Relaxed structures from a DFT study of Sn on S's site in CdS (P63mc)

They can include metastable forms and reference structures, such as a clean host or a free molecule. Learned potentials proposed many of the starting structures, and made any amorphous part.

A periodic cell (Cd48S47Sn, charge -2), relaxed in r2SCAN+rVV10:
96
Lattice="0 0 13.4722 12.4308 7.1769 0 0 14.3539 0" pbc="T T T"
Cd 4.054 2.354 0.049
Cd 1.984 5.956 0.046
Cd 6.186 5.98 0.045
Cd 10.34 6.077 0.043
Cd 8.33 9.535 0.036
Cd 4.124 9.581 0.016
Cd 10.428 13.132 0.042
Cd 6.222 13.158 0.048
Cd 2.069 13.252 0.041
Cd 8.27 16.757 0.01
Cd 12.413 16.779 0.046
Sn 0.027 2.42 2.53
S 4.148 9.577 2.546
S 8.286 16.773 2.539
S 10.257 5.927 2.563
S 6.148 5.954 2.575
S 2.088 6.129 2.56
S 8.165 9.532 2.554
S 2.189 13.071 2.555
S 6.288 13.135 2.578
S 10.336 13.32 2.56
S 4.269 16.707 2.564
S 12.429 16.841 2.577
Cd 4.033 4.735 3.33
Cd 8.405 11.912 3.33
Cd 0.001 12.107 3.331
Cd 8.205 4.77 3.407
Cd 6.142 8.325 3.407
Cd 10.299 8.367 3.423
Cd 2.06 8.484 3.402
Cd 4.247 11.93 3.408
Cd 12.419 12.066 3.444
Cd 2.146 15.499 3.437
Cd 6.297 15.513 3.402
Cd 10.365 15.674 3.407
S 4.139 4.799 5.888
S 8.254 4.777 5.944
S 2.066 8.422 5.944
S 6.18 8.367 5.944
S 4.169 11.953 5.946
S 8.278 11.974 5.885
S 6.242 15.547 5.943
S 10.346 15.597 5.945
S 12.424 19.146 5.886
S 10.273 8.34 6.021
S 12.424 12.081 6.04
S 2.155 15.504 6.036
Cd 0.003 2.409 6.495
Cd 4.184 2.429 6.755
Cd 2.113 6.025 6.765
Cd 6.192 5.979 6.772
Cd 4.139 9.579 6.798
Cd 8.24 9.603 6.757
Cd 2.067 13.109 6.764
Cd 6.229 13.16 6.771
Cd 10.303 13.199 6.76
Cd 8.278 16.759 6.81
Cd 12.422 16.778 6.77
Cd 10.352 20.299 6.754
S 12.425 9.58 9.118
S 4.183 2.437 9.289
S 2.119 6.018 9.294
S 6.204 5.988 9.311
S 4.134 9.58 9.332
S 8.229 9.613 9.285
S 2.063 13.107 9.292
S 6.214 13.167 9.309
S 10.3 13.194 9.291
S 8.278 16.756 9.338
S 12.422 16.764 9.309
S 10.358 20.287 9.284
Cd 2.064 1.205 9.945
Cd 10.353 8.385 9.935
Cd 12.425 11.971 9.944
Cd 4.141 4.796 10.198
Cd 8.275 4.804 10.161
Cd 2.054 8.391 10.163
Cd 6.207 8.374 10.159
Cd 4.149 11.976 10.162
Cd 8.278 11.973 10.194
Cd 6.202 15.551 10.164
Cd 10.362 15.563 10.163
Cd 12.424 19.148 10.196
S 10.288 8.357 12.461
S 12.42 12.016 12.468
S 2.096 15.536 12.468
S 4.104 4.778 12.72
S 8.271 4.804 12.684
S 2.044 8.385 12.687
S 6.198 8.374 12.683
S 4.14 11.98 12.686
S 8.303 11.96 12.714
S 6.191 15.553 12.688
S 10.353 15.562 12.686
S 12.419 19.182 12.716
Cd 12.397 9.568 13.365

A periodic cell (Cd48S47Sn, atomic moments summing to 1.1 μB), relaxed in r2SCAN+rVV10:
96
Lattice="0 0 13.4722 12.4308 7.1769 0 0 14.3539 0" pbc="T T T"
Cd 2.019 5.946 0.016
Cd 6.209 5.962 0.006
Cd 10.354 6.029 0.006
Cd 0.012 9.578 0.009
S 6.169 5.968 2.54
S 4.109 9.534 2.513
S 8.174 9.582 2.517
Sn 12.427 9.575 2.479
S 2.115 13.053 2.489
S 6.203 13.17 2.528
S 10.29 13.256 2.52
S 4.253 16.767 2.5
S 8.31 16.799 2.513
S 12.425 16.791 2.542
S 1.974 5.971 2.557
S 10.324 6.064 2.551
Cd 4.067 4.798 3.347
Cd 8.28 11.966 3.338
Cd 2.311 15.409 3.307
Cd 12.39 19.2 3.34
Cd 8.267 4.823 3.355
Cd 6.149 8.343 3.379
Cd 2.038 8.373 3.359
Cd 4.195 11.896 3.368
Cd 6.3 15.551 3.363
Cd 10.358 15.632 3.388
Cd 10.158 8.428 3.556
Cd 12.271 12.114 3.568
S 4.14 4.805 5.881
S 8.269 4.788 5.893
S 2.07 8.397 5.897
S 6.199 8.375 5.913
S 4.159 11.96 5.896
S 8.288 11.969 5.881
S 2.084 15.548 5.852
S 6.231 15.55 5.892
S 10.354 15.578 5.92
S 12.417 19.139 5.874
S 10.295 8.351 6.059
S 12.418 12.036 6.067
Cd 4.154 2.408 6.675
Cd 6.211 5.983 6.746
Cd 0.005 9.582 6.746
Cd 12.426 9.575 6.656
Cd 2.064 13.149 6.678
Cd 6.223 13.163 6.729
Cd 2.12 6.029 6.771
Cd 4.137 9.577 6.75
Cd 8.225 9.611 6.785
Cd 10.293 13.206 6.792
Cd 8.278 16.766 6.754
Cd 10.348 20.277 6.763
S 0.027 2.38 9.214
S 2.078 13.102 9.208
S 4.196 16.775 9.207
S 2.102 5.995 9.294
S 6.221 5.974 9.279
S 0.015 9.57 9.279
S 4.148 9.554 9.282
S 8.268 9.592 9.307
S 6.223 13.16 9.262
S 10.335 13.171 9.312
S 8.302 16.753 9.283
S 10.364 20.302 9.289
Cd 2.13 15.52 9.914
Cd 0.008 4.784 10.022
Cd 10.367 8.368 10.01
Cd 4.153 4.78 10.129
Cd 8.284 4.785 10.133
Cd 2.075 8.379 10.138
Cd 6.214 8.359 10.12
Cd 0.013 11.959 10.125
Cd 4.157 11.955 10.085
Cd 6.225 15.55 10.094
Cd 10.374 15.568 10.122
Cd 8.273 11.974 10.156
S 2.248 15.444 12.439
S 0.008 4.742 12.559
S 6.246 8.35 12.649
S 10.39 8.375 12.552
S 4.178 11.918 12.616
S 6.259 15.538 12.623
S 4.124 4.784 12.659
S 2.071 8.35 12.668
S 8.3 11.953 12.68
S 10.393 15.53 12.65
S 8.297 19.139 12.663
S 12.421 19.148 12.656
Cd 0.184 2.272 13.228
Cd 4.165 9.534 13.45
Cd 2.103 13.127 13.425
Cd 4.175 16.732 13.437
Cd 8.341 9.542 13.451
Cd 10.412 13.12 13.453
Cd 6.216 13.152 13.465
Cd 8.324 16.734 13.451

A periodic cell (Cd48S47Sn, charge +2), relaxed in r2SCAN+rVV10:
96
Lattice="0 0 13.4722 12.4308 7.1769 0 0 14.3539 0" pbc="T T T"
Cd 12.097 7.797 2.209
S 4.149 2.465 2.48
S 2.041 5.932 2.521
S 6.181 6.038 2.487
S 0.047 9.447 2.476
S 4.199 9.589 2.501
S 1.948 13.155 2.471
S 6.078 13.247 2.472
S 10.226 13.255 2.475
S 8.265 16.83 2.473
S 10.392 20.274 2.5
S 8.371 9.613 2.566
Cd 8.227 4.859 3.342
Cd 2.167 8.349 3.334
Cd 4.085 11.957 3.344
Cd 8.11 12.087 3.314
Cd 6.234 15.626 3.341
Cd 10.305 15.651 3.334
Cd 4.151 4.831 3.406
Cd 6.254 8.385 3.399
Cd 2.328 15.474 3.434
Cd 12.364 18.94 3.377
Cd 12.323 12.481 3.571
Sn 10.64 9.837 3.687
S 10.363 8.431 5.788
S 2.029 1.25 5.897
S 4.145 4.81 5.919
S 8.262 4.81 5.861
S 2.085 8.385 5.868
S 6.227 8.411 5.911
S 0.022 11.962 5.882
S 4.131 11.997 5.865
S 8.306 11.976 5.85
S 6.2 15.566 5.866
S 10.361 15.568 5.865
S 0.024 4.839 6.016
Cd 10.359 20.302 6.632
Cd 4.151 2.414 6.734
Cd 6.213 6.017 6.743
Cd 0.006 9.562 6.722
Cd 4.134 9.604 6.715
Cd 2.076 13.188 6.722
Cd 6.224 13.17 6.693
Cd 8.281 16.759 6.684
Cd 2.127 6.046 6.809
Cd 8.275 9.609 6.767
Cd 12.399 9.595 6.833
Cd 10.326 13.206 6.774
S 10.368 6.011 9.171
S 0.018 9.566 9.243
S 4.157 9.572 9.245
S 2.073 13.17 9.245
S 6.219 13.162 9.224
S 8.298 16.76 9.212
S 0.005 2.398 9.337
S 4.156 2.407 9.258
S 2.072 5.987 9.326
S 6.219 6.01 9.264
S 8.316 9.583 9.281
S 10.352 13.164 9.298
Cd 8.306 4.802 10.011
Cd 4.148 11.965 10.044
Cd 6.238 15.557 10.042
Cd 12.416 19.142 10.025
Cd 4.168 4.796 10.092
Cd 2.091 8.394 10.099
Cd 6.228 8.398 10.093
Cd 10.357 8.35 10.115
Cd 8.266 11.979 10.103
Cd 12.423 11.983 10.129
Cd 2.109 15.548 10.085
Cd 10.36 15.578 10.056
S 8.235 4.762 12.549
S 4.135 4.797 12.627
S 2.093 8.362 12.633
S 6.266 8.392 12.635
S 4.158 11.929 12.585
S 0.002 11.953 12.566
S 8.283 11.952 12.642
S 2.123 15.526 12.635
S 6.228 15.537 12.581
S 10.371 15.58 12.592
S 10.368 8.282 12.666
S 12.406 11.931 12.7
Cd 0.029 2.35 13.313
Cd 2.067 5.979 13.44
Cd 6.211 5.994 13.418
Cd 4.171 9.548 13.431
Cd 0.022 9.576 13.415
Cd 2.096 13.101 13.37
Cd 6.198 13.158 13.406
Cd 10.333 13.207 13.399
Cd 8.284 16.739 13.408
Cd 4.195 16.762 13.405
Cd 10.307 20.171 13.439
Cd 8.341 9.566 13.45

A periodic cell (Cd48S47Sn, charge +4), relaxed in r2SCAN+rVV10:
96
Lattice="0 0 13.4722 12.4308 7.1769 0 0 14.3539 0" pbc="T T T"
Sn 10.906 8.702 2.069
S 4.075 9.685 2.413
S 8.343 16.649 2.412
S 4.204 2.436 2.462
S 2.132 6.03 2.457
S 6.256 6.01 2.535
S 8.434 9.426 2.538
S 6.25 13.112 2.509
S 10.35 13.083 2.496
S 1.998 13.206 2.488
S 12.392 16.816 2.51
S 10.296 6.2 2.551
Cd 5.98 8.418 3.244
Cd 2.049 8.452 3.294
Cd 4.116 12.038 3.33
Cd 6.265 15.515 3.297
Cd 10.394 15.503 3.332
Cd 8.209 18.931 3.26
Cd 4.164 4.809 3.358
Cd 8.286 11.891 3.385
Cd 12.367 19.194 3.385
Cd 0.061 5.265 3.531
Cd 2.517 15.371 3.543
Cd 8.725 7.461 4.427
S 8.386 4.959 5.793
S 2.161 8.383 5.816
S 6.42 8.368 5.782
S 4.207 11.983 5.844
S 6.272 15.625 5.817
S 10.405 15.59 5.846
S 4.159 4.795 5.863
S 0.01 11.97 5.892
S 8.296 11.966 5.893
S 0.011 4.793 5.951
S 2.092 15.553 5.965
S 10.35 8.374 6.122
Cd 4.231 9.584 6.638
Cd 8.345 16.818 6.647
Cd 2.12 6.022 6.714
Cd 6.2 5.971 6.712
Cd 0.084 9.556 6.669
Cd 2.117 13.094 6.708
Cd 6.249 13.243 6.671
Cd 10.329 13.22 6.703
Cd 4.214 16.773 6.718
Cd 0.051 2.418 6.806
Cd 8.321 9.712 6.978
Cd 10.497 20.3 6.967
S 2.131 6.017 9.224
S 6.239 5.991 9.218
S 0.034 9.574 9.194
S 4.197 9.573 9.163
S 2.087 13.103 9.223
S 6.233 13.186 9.195
S 10.326 13.193 9.221
S 4.212 16.777 9.225
S 8.322 16.784 9.172
S 0.062 2.43 9.418
S 8.263 9.614 9.476
S 10.386 20.297 9.467
Cd 10.358 8.375 9.908
Cd 0.011 4.971 10.012
Cd 2.113 8.417 10.015
Cd 4.198 11.955 10.013
Cd 2.24 15.465 9.986
Cd 6.278 15.562 10.026
Cd 10.389 15.593 10.016
Cd 4.171 4.799 10.057
Cd 8.233 4.754 10.105
Cd 6.16 8.333 10.109
Cd 0.082 11.895 10.141
Cd 8.271 12.074 10.136
Cd 0.114 2.448 12.418
S 4.135 4.782 12.59
S 8.221 4.755 12.639
S 6.151 8.326 12.642
S 2.05 8.388 12.552
S 4.164 11.979 12.551
S 12.422 12.06 12.578
S 2.167 15.49 12.555
S 6.214 15.531 12.559
S 10.383 15.554 12.554
S 0.02 11.943 12.671
S 8.279 11.996 12.667
S 10.383 8.39 12.947
Cd 4.087 9.605 13.34
Cd 8.124 9.625 13.342
Cd 8.292 16.681 13.339
Cd 2.104 6.019 13.376
Cd 2.11 13.119 13.416
Cd 10.341 13.208 13.43
Cd 4.187 16.76 13.384
Cd 10.323 20.171 13.365
Cd 6.169 5.949 13.468
Cd -0.001 9.533 13.452
Cd 6.184 13.181 13.451

A periodic cell (Cd48S47Sn, charge -1, atomic moments summing to 0.6 μB), relaxed in r2SCAN+rVV10:
96
Lattice="0 0 13.4722 12.4308 7.1769 0 0 14.3539 0" pbc="T T T"
Cd 6.176 5.979 0.036
Cd 10.345 6.095 0.035
Cd 4.147 9.582 0.014
Cd 2.07 13.204 -0.001
Cd 6.209 13.165 0.032
Cd 4.11 16.719 0.039
Cd 8.291 16.779 0.002
Cd 12.42 16.765 0.032
Cd 2.004 5.98 0.061
Cd 8.354 9.534 0.053
Sn 0.008 2.432 2.46
S 4.16 9.522 2.546
S 2.153 12.937 2.514
S 10.199 13.36 2.515
S 8.228 16.801 2.533
S 6.107 5.932 2.568
S 1.985 6.04 2.58
S 10.272 5.994 2.573
S 8.266 9.499 2.587
S 6.226 13.146 2.563
S 4.114 16.667 2.567
S 12.408 16.776 2.563
Cd 3.998 4.716 3.335
Cd 8.309 11.903 3.33
Cd 12.377 19.2 3.324
Cd 8.207 4.812 3.392
Cd 6.197 8.309 3.396
Cd 2.057 8.422 3.386
Cd 4.246 11.869 3.428
Cd 12.202 12.111 3.387
Cd 2.053 15.295 3.371
Cd 6.215 15.544 3.372
Cd 10.303 15.704 3.42
Cd 10.357 8.355 3.626
S 4.128 4.798 5.881
S 8.251 4.79 5.931
S 2.062 8.416 5.923
S 6.186 8.365 5.936
S 4.154 11.953 5.949
S 8.266 11.965 5.882
S 2.099 15.52 5.941
S 6.222 15.55 5.912
S 10.338 15.595 5.945
S 12.408 19.148 5.876
S 12.401 12.046 5.959
S 10.28 8.342 6.141
Cd -0.001 2.422 6.612
Cd 4.152 2.414 6.707
Cd 2.082 6.016 6.721
Cd 2.05 13.128 6.741
Cd 10.299 13.191 6.748
Cd 6.183 5.978 6.778
Cd 4.136 9.567 6.795
Cd 8.208 9.615 6.796
Cd 6.221 13.17 6.76
Cd 8.257 16.765 6.787
Cd 12.424 16.776 6.759
Cd 10.344 20.263 6.799
S 0.011 2.417 9.195
S 4.183 2.434 9.245
S 2.11 6.022 9.255
S 6.192 5.986 9.314
S -0.001 9.586 9.297
S 4.141 9.567 9.325
S 8.247 9.601 9.324
S 2.058 13.105 9.267
S 6.214 13.172 9.297
S 10.292 13.194 9.276
S 8.271 16.77 9.316
S 10.354 20.309 9.327
Cd 12.425 12.011 9.937
Cd 2.096 15.544 9.923
Cd 10.364 8.394 10.011
Cd 4.15 11.968 10.13
Cd 6.2 15.558 10.143
Cd 10.356 15.577 10.126
Cd 4.12 4.789 10.173
Cd 8.263 4.805 10.162
Cd 2.057 8.384 10.156
Cd 6.208 8.369 10.171
Cd 8.268 11.975 10.188
Cd 12.423 19.14 10.187
S 12.421 12.078 12.466
S 2.172 15.5 12.452
S 10.404 8.425 12.554
S 4.094 4.779 12.702
S 8.28 4.832 12.691
S 2.065 8.39 12.685
S 6.233 8.377 12.7
S 8.283 11.947 12.711
S 4.149 11.966 12.657
S 6.218 15.562 12.674
S 10.353 15.578 12.655
S 12.402 19.171 12.71
Cd 0.157 2.475 13.251
Cd 10.383 13.158 13.468

A periodic cell (Cd48S47Sn, charge +1, atomic moments summing to 1.6 μB), relaxed in r2SCAN+rVV10:
96
Lattice="0 0 13.4722 12.4308 7.1769 0 0 14.3539 0" pbc="T T T"
Sn 0.021 2.402 2.492
S 2.123 6.027 2.487
S 6.23 5.996 2.514
S 0.007 9.576 2.499
S 4.152 9.584 2.475
S 8.242 9.6 2.494
S 2.092 13.114 2.49
S 6.226 13.176 2.501
S 10.331 13.214 2.506
S 4.217 16.773 2.513
S 8.298 16.758 2.495
S 10.355 20.287 2.504
Cd 2.089 8.427 3.327
Cd 6.181 8.38 3.348
Cd 4.185 11.945 3.328
Cd 4.172 4.812 3.374
Cd 0.014 11.95 3.369
Cd 8.28 11.984 3.366
Cd 6.279 15.547 3.367
Cd 10.357 15.609 3.363
Cd 8.262 19.12 3.369
Cd 0.017 5.116 3.471
Cd 10.092 8.227 3.47
Cd 2.369 15.398 3.476
S 4.148 4.787 5.897
S 8.279 4.78 5.897
S 2.067 8.368 5.861
S 6.213 8.37 5.874
S 0.007 11.954 5.891
S 4.154 11.958 5.863
S 8.286 11.967 5.889
S 6.226 15.546 5.892
S 10.362 15.559 5.888
S 0.006 4.807 5.96
S 10.331 8.357 5.962
S 2.105 15.534 5.964
Cd 0.002 2.384 6.712
Cd 6.217 5.989 6.733
Cd 0.013 9.558 6.719
Cd 4.133 9.566 6.693
Cd 8.243 9.592 6.742
Cd 2.088 13.106 6.737
Cd 6.208 13.155 6.721
Cd 10.328 13.183 6.741
Cd 8.291 16.744 6.739
Cd 10.361 20.282 6.748
Cd 2.109 6.006 6.752
Cd 4.191 16.768 6.752
S 0.005 9.569 9.248
S 4.145 9.575 9.225
S 0.009 2.394 9.261
S 2.106 5.998 9.272
S 6.229 5.986 9.261
S 8.268 9.594 9.265
S 2.079 13.13 9.26
S 6.218 13.168 9.25
S 10.355 13.17 9.262
S 4.168 16.758 9.272
S 8.298 16.751 9.267
S 10.366 20.322 9.267
Cd 0.016 4.816 10.025
Cd 10.333 8.375 10.018
Cd 2.103 15.527 10.024
Cd 4.172 4.79 10.099
Cd 8.291 4.786 10.09
Cd 2.08 8.398 10.078
Cd 6.203 8.376 10.072
Cd 0.001 11.951 10.084
Cd 4.162 11.954 10.074
Cd 8.284 11.985 10.086
Cd 6.233 15.55 10.089
Cd 10.369 15.56 10.084
S 4.149 4.781 12.633
S 8.278 4.785 12.623
S 10.309 8.344 12.572
S 2.067 8.384 12.611
S 6.212 8.367 12.605
S 0 11.968 12.62
S 4.161 11.962 12.608
S 8.297 11.967 12.621
S 12.429 12.011 12.577
S 2.127 15.527 12.575
S 6.225 15.55 12.622
S 10.361 15.556 12.616
Cd -0.001 2.383 13.068
Cd 2.087 5.995 13.412
Cd 6.217 5.986 13.448
Cd 4.148 9.57 13.415
Cd 8.264 9.579 13.419
Cd 2.084 13.136 13.417
Cd 6.224 13.162 13.434
Cd 10.351 13.177 13.44
Cd 8.292 16.749 13.432
Cd 4.17 16.75 13.446
Cd 12.428 16.752 13.43
Cd 10.352 20.313 13.435

A periodic cell (Cd48S47Sn, charge +3, atomic moments summing to 0.6 μB), relaxed in r2SCAN+rVV10:
96
Lattice="0 0 13.4722 12.4308 7.1769 0 0 14.3539 0" pbc="T T T"
Cd 6.285 13.191 0.01
Cd 10.364 20.336 0.035
Cd 0.765 1.225 1.669
S 10.337 13.131 2.449
S 2.121 5.996 2.509
S 6.204 5.968 2.464
S 0.039 9.609 2.497
S 4.218 9.588 2.468
S 2.055 13.247 2.476
S 6.213 13.191 2.534
S 4.184 16.748 2.489
S 8.379 16.824 2.466
S 10.348 6.15 2.61
S 8.356 9.502 2.567
Cd 2.141 8.439 3.317
Sn 10.62 8.597 3.297
Cd 8.261 11.963 3.339
Cd 6.351 15.618 3.294
Cd 10.4 15.558 3.289
Cd 4.178 4.779 3.382
Cd 8.243 4.823 3.382
Cd 6.207 8.304 3.386
Cd 4.183 11.922 3.365
Cd 12.419 19.151 3.36
Cd 0.006 5.221 3.499
Cd 2.767 15.281 3.863
S 10.327 8.339 5.82
S 2.054 8.384 5.842
S 10.355 15.539 5.821
S 6.174 15.556 5.83
S 0.004 4.728 5.917
S 4.15 4.764 5.893
S 6.188 8.352 5.893
S 0.016 11.961 5.875
S 4.128 11.978 5.878
S 8.292 11.956 5.853
S 8.257 19.118 5.89
S 2.071 15.518 6.168
Cd 2.104 6.01 6.673
Cd 4.118 9.566 6.71
Cd 8.224 9.589 6.687
Cd 6.23 13.173 6.679
Cd 10.348 13.175 6.685
Cd 8.271 16.702 6.681
Cd 12.401 16.734 6.7
Cd 10.346 20.246 6.691
Cd 4.212 2.434 6.842
Cd 6.208 5.971 6.76
Cd 12.342 9.541 6.83
Cd 2.063 13.043 6.861
S 2.12 6.019 9.197
S 0.012 9.574 9.228
S 4.161 9.579 9.234
S 8.29 9.582 9.208
S 6.243 13.183 9.208
S 10.304 13.194 9.207
S 8.293 16.768 9.21
S 10.389 20.326 9.214
S 6.231 5.984 9.277
S 12.394 9.606 9.372
S 2.072 13.115 9.371
S 4.183 16.763 9.351
Cd 12.426 12.127 9.942
Cd 2.099 15.54 9.964
Cd 10.359 15.585 10.043
Cd 4.147 4.826 10.097
Cd 10.271 8.317 10.059
Cd 2.086 8.395 10.059
Cd 6.224 8.383 10.052
Cd 4.222 11.957 10.051
Cd 8.273 11.956 10.073
Cd 6.279 15.543 10.095
Cd 8.312 19.144 10.059
Cd 12.401 19.101 10.134
S 0.052 4.989 12.515
S 4.158 4.778 12.63
S 8.337 4.824 12.6
S 2.103 8.417 12.597
S 6.263 8.368 12.597
S 10.34 8.367 12.627
Cd 12.382 9.75 12.604
S 8.309 11.949 12.615
S 4.265 11.955 12.594
S 2.066 15.521 12.636
S 6.243 15.559 12.63
S 10.367 15.588 12.579
S 12.423 19.153 12.677
Cd 2.168 13.022 13.309
Cd 6.244 5.977 13.395
Cd 2.163 6.054 13.448
Cd 0.012 9.55 13.434
Cd 4.198 9.561 13.394
Cd 10.344 13.209 13.368
Cd 4.173 16.744 13.395
Cd 8.306 16.789 13.401
Cd 8.274 9.586 13.463

A periodic cell (Cd24S23Sn, charge +2), relaxed in r2SCAN+rVV10:
48
Lattice="8.2872 0 -6.7361 -4.1436 7.1769 -6.7361 4.1436 7.1769 6.7361" pbc="T T T"
Cd 4.052 4.851 -10.037
S 2.108 8.382 -7.596
S 4.125 4.815 -7.521
S 6.14 8.328 -7.43
Cd 4.07 2.433 -6.733
Cd 2.067 6.021 -6.683
Cd 8.169 9.627 -6.67
Cd 6.181 13.121 -6.66
Cd 6.175 5.925 -6.575
Cd 4.077 9.594 -6.585
S 4.216 2.465 -4.207
S -2.113 5.94 -4.192
S -0.069 9.61 -4.214
S 8.149 9.643 -4.161
S 6.244 13.388 -4.15
S 6.25 5.982 -4.076
S 1.997 6.065 -4.131
S 4.15 9.652 -4.081
Cd 10.061 8.205 -3.502
Cd 6.447 1.478 -3.416
Cd -0.015 4.745 -3.44
Cd 4.093 4.863 -3.398
Cd 2.078 8.477 -3.328
Cd 4.232 12.069 -3.291
Cd 7.729 4.082 -3.162
Cd 6.157 8.361 -3.246
Cd -1.694 8.095 -3.082
Cd -0.143 2.207 -1.213
S 2.099 1.141 -0.909
S 4.139 4.773 -0.851
S 10.14 8.254 -0.95
S 8.278 4.744 -0.789
S 1.992 8.504 -0.785
S -0.048 11.985 -0.814
S 0.004 4.73 -0.724
S 6.144 8.361 -0.716
S 4.155 11.974 -0.749
Cd 4.184 2.367 -0.08
Cd 2.18 6.14 -0.116
Cd 6.221 5.943 0.011
Cd 2.044 13.125 -0.013
Cd 4.113 9.599 0.079
Sn 1.272 3.406 1.455
S 1.922 5.755 2.457
S 6.234 5.919 2.545
S 4.06 9.433 2.701
Cd 6.368 8.311 3.237
Cd 4.136 4.862 3.412

A periodic cell (Cd24S23Sn, charge +2), relaxed in r2SCAN+rVV10:
48
Lattice="8.2872 0 -6.7361 -4.1436 7.1769 -6.7361 4.1436 7.1769 6.7361" pbc="T T T"
Cd 4.05 4.833 -10.024
S 2.147 8.339 -7.626
S 4.137 4.773 -7.504
S 6.149 8.302 -7.407
Cd 0.106 9.506 -6.84
Cd 4.077 2.399 -6.689
Cd 2.083 5.993 -6.672
Cd 6.182 5.895 -6.566
Cd 4.075 9.557 -6.558
Cd 8.176 9.6 -6.649
Cd 6.188 13.083 -6.607
S 4.265 2.425 -4.165
S -2.111 5.921 -4.178
S -0.077 9.578 -4.219
S 2.007 6.037 -4.118
S 6.254 5.963 -4.062
S 4.144 9.645 -4.052
S 8.159 9.62 -4.141
S 6.262 13.411 -4.113
Cd 6.603 1.549 -3.454
Cd 10.07 8.168 -3.502
Cd -0.017 4.731 -3.413
Cd 4.101 4.826 -3.377
Cd 2.08 8.443 -3.301
Cd 4.248 12.076 -3.278
Cd 7.86 4.165 -3.182
Cd 6.159 8.349 -3.226
Cd -1.73 8.086 -3.067
Cd -0.181 2.163 -1.208
S 2.089 1.139 -0.863
S 10.119 8.197 -0.946
S 8.285 4.713 -0.757
S 4.134 4.751 -0.818
S 1.993 8.46 -0.756
S -0.043 11.958 -0.795
S -0.001 4.682 -0.722
S 6.148 8.336 -0.694
S 4.162 11.949 -0.733
Cd 2.152 6.094 -0.08
Cd 6.226 5.918 0.038
Cd 2.053 13.099 0
Cd 4.114 9.572 0.097
Sn 1.35 3.296 1.418
S 1.887 5.7 2.503
S 6.227 5.908 2.578
S 4.071 9.409 2.717
Cd 6.389 8.305 3.267
Cd 4.13 4.831 3.432

A periodic cell (Cd24S23Sn, charge +2), relaxed in r2SCAN+rVV10:
48
Lattice="8.2872 0 -6.7361 -4.1436 7.1769 -6.7361 4.1436 7.1769 6.7361" pbc="T T T"
Cd 2.608 8.577 -9.863
S 6.113 8.577 -7.571
S 4.124 4.768 -7.517
S 2.127 8.402 -7.417
Cd 6.075 6.231 -6.81
Cd 2.059 5.982 -6.691
Cd 0.027 9.598 -6.688
Cd 8.279 9.601 -6.685
Cd 6.261 13.166 -6.577
Cd 4.074 9.666 -6.439
Sn 6.706 3.464 -5.342
S 4.401 2.403 -4.183
S 6.335 5.837 -4.223
S -2.184 6.044 -4.196
S 2.061 6.032 -4.153
S 0.011 9.596 -4.156
S 8.272 9.552 -4.151
S 6.27 13.4 -4.057
S 4.203 9.588 -3.958
Cd -0.061 4.846 -3.509
Cd 10.221 8.101 -3.463
Cd 4.1 4.84 -3.327
Cd 6.27 8.289 -3.278
Cd -1.991 8.37 -3.333
Cd 8.215 11.951 -3.325
Cd 2.078 8.406 -3.221
Cd 4.26 12.044 -3.239
Cd 8.505 3.974 -3.079
Cd 0.033 2.348 -1.164
S 2.18 1.174 -0.882
S -0.097 4.876 -0.894
S 10.287 8.302 -0.89
S 4.106 4.777 -0.813
S -0.02 11.976 -0.788
S 8.338 4.797 -0.706
S 2.022 8.306 -0.679
S 6.118 8.291 -0.747
S 4.137 11.926 -0.701
Cd 8.164 9.503 -0.059
Cd 6.2 5.887 0.027
Cd 2.046 13.157 -0.006
Cd 2.029 5.889 0.088
Cd 4.078 9.536 0.112
S 1.905 5.67 2.607
S 6.271 5.907 2.564
S 4.154 9.466 2.725
Cd 6.432 8.295 3.275
Cd 4.149 4.83 3.418
